Monoclinic Sc3GaAlN5 from first principles

Sc3GaAlN5 was built from In3GaAlN5 (Cm; itself made from InN by substitution) by replacing In by Sc.

Method
Structure relaxed by PBEsol in the program VASP. Relaxed separately: the machine-learned potential MACE-MPA-0.

Computing times, on virtual CPUs of a shared server
Method | k-points | One run
PBEsol (VASP) | 8×8×8 | 3.4 min on 2 CPUs
MACE-MPA-0 | n/a | under 1 s on 1 CPU
One run is the wall time to compute the 10-atom cell from scratch, at fixed geometry with those k-points, plus any analysis of its bands, orbitals and charges, which differs between methods.

Properties
Band gap (eV): PBEsol gives 0.71
Formation energy (eV/atom): PBEsol gives −1.497, MACE-MPA-0 gives −1.373
Volume per atom (Å³): PBEsol gives 10.33, MACE-MPA-0 gives 10.56
Bulk modulus (GPa): MACE-MPA-0 gives 195
Harmonic-mean electron mass (m_e): PBEsol gives 0.367
Harmonic-mean hole mass (m_e): PBEsol gives 0.46

In PBEsol the gap is indirect; the valence edge is mainly N p; the conduction edge is mainly Sc d.

Stability
At 0 K, MACE-MPA-0 finds no imaginary vibration in a supercell of 80 atoms.

Structure
The crystal is monoclinic (Cm). Its primitive cell in POSCAR format:
Sc3GaAlN5
1.0
0 -3.0758 0
-5.0573 1.5379 -0.0357
-1.4206 1.5379 -6.6535
N Al Ga Sc
5 1 1 3
Direct
0.1911 0.0868 0.2954
0.0033 0.5094 0.4971
0.8099 0.9047 0.7151
0.5964 0.2851 0.9076
0.4081 0.7187 0.0976
0.0006 0.0011 0
0.5926 0.7975 0.3878
0.7994 0.4007 0.198
0.3979 0.1953 0.6005
0.2008 0.6007 0.801

Sc has 6 N at 2.15 to 2.26 Å; Al has 6 N at 2.10 to 2.15 Å; Ga has 6 N at 2.10 to 2.40 Å.